Relaxed structures: Hf2ZrNbO8

A uniaxial stress strained Hf2ZrNbO8 along [001]. Positive strain is tensile. Indices refer to the conventional cell of the ordered crystal (Pmm2). On the tetragonal axes of the simpler crystal in which Nb and Hf aren't told apart, [001] is of the type <001>. The atoms and the rest of the lattice relaxed, so that the only stress is the imposed one.

Hf2ZrNbO8 (Pmm2), -1.2% uniaxial strain along [001], relaxed in PBEsol (VASP):
{"group": "Pmm2", "cell": {"a": 3.561, "b": 3.561, "c": 10.069}, "sites": [["Hf", "1a", 0, 0, 0.9978], ["Hf", "1d", 0.5, 0.5, 0.2492], ["Nb", "1d", 0.5, 0.5, 0.7506], ["O", "1b", 0, 0.5, 0.1016], ["O", "1b", 0, 0.5, 0.3529], ["O", "1b", 0, 0.5, 0.6083], ["O", "1b", 0, 0.5, 0.8507], ["O", "1c", 0.5, 0, 0.1453], ["O", "1c", 0.5, 0, 0.3963], ["O", "1c", 0.5, 0, 0.6512], ["O", "1c", 0.5, 0, 0.8938], ["Zr", "1a", 0, 0, 0.5022]]}

Hf2ZrNbO8 (Pmm2), +1.2% uniaxial strain along [001], relaxed in PBEsol (VASP):
{"group": "Pmm2", "cell": {"a": 3.551, "b": 3.551, "c": 10.314}, "sites": [["Hf", "1a", 0, 0, 0.9979], ["Hf", "1d", 0.5, 0.5, 0.2491], ["Nb", "1d", 0.5, 0.5, 0.7507], ["O", "1b", 0, 0.5, 0.0981], ["O", "1b", 0, 0.5, 0.3491], ["O", "1b", 0, 0.5, 0.6046], ["O", "1b", 0, 0.5, 0.8472], ["O", "1c", 0.5, 0, 0.1489], ["O", "1c", 0.5, 0, 0.3998], ["O", "1c", 0.5, 0, 0.6549], ["O", "1c", 0.5, 0, 0.8976], ["Zr", "1a", 0, 0, 0.502]]}

Hf2ZrNbO8 (Pmm2), +2.4% uniaxial strain along [001], relaxed in PBEsol (VASP):
{"group": "Pmm2", "cell": {"a": 3.546, "b": 3.547, "c": 10.436}, "sites": [["Hf", "1a", 0, 0, 0.998], ["Hf", "1d", 0.5, 0.5, 0.2491], ["Nb", "1d", 0.5, 0.5, 0.7508], ["O", "1b", 0, 0.5, 0.0964], ["O", "1b", 0, 0.5, 0.3474], ["O", "1b", 0, 0.5, 0.6028], ["O", "1b", 0, 0.5, 0.8456], ["O", "1c", 0.5, 0, 0.1505], ["O", "1c", 0.5, 0, 0.4014], ["O", "1c", 0.5, 0, 0.6567], ["O", "1c", 0.5, 0, 0.8993], ["Zr", "1a", 0, 0, 0.5019]]}

Hf2ZrNbO8 (Pmm2), +2.4% uniaxial strain along [001], other dimensions held, relaxed in PBEsol (VASP):
{"group": "Pmm2", "cell": {"a": 3.556, "b": 3.556, "c": 10.436}, "sites": [["Hf", "1a", 0, 0, 0.998], ["Hf", "1d", 0.5, 0.5, 0.2491], ["Nb", "1d", 0.5, 0.5, 0.7508], ["O", "1b", 0, 0.5, 0.096], ["O", "1b", 0, 0.5, 0.347], ["O", "1b", 0, 0.5, 0.6025], ["O", "1b", 0, 0.5, 0.8452], ["O", "1c", 0.5, 0, 0.1509], ["O", "1c", 0.5, 0, 0.4018], ["O", "1c", 0.5, 0, 0.657], ["O", "1c", 0.5, 0, 0.8997], ["Zr", "1a", 0, 0, 0.5019]]}
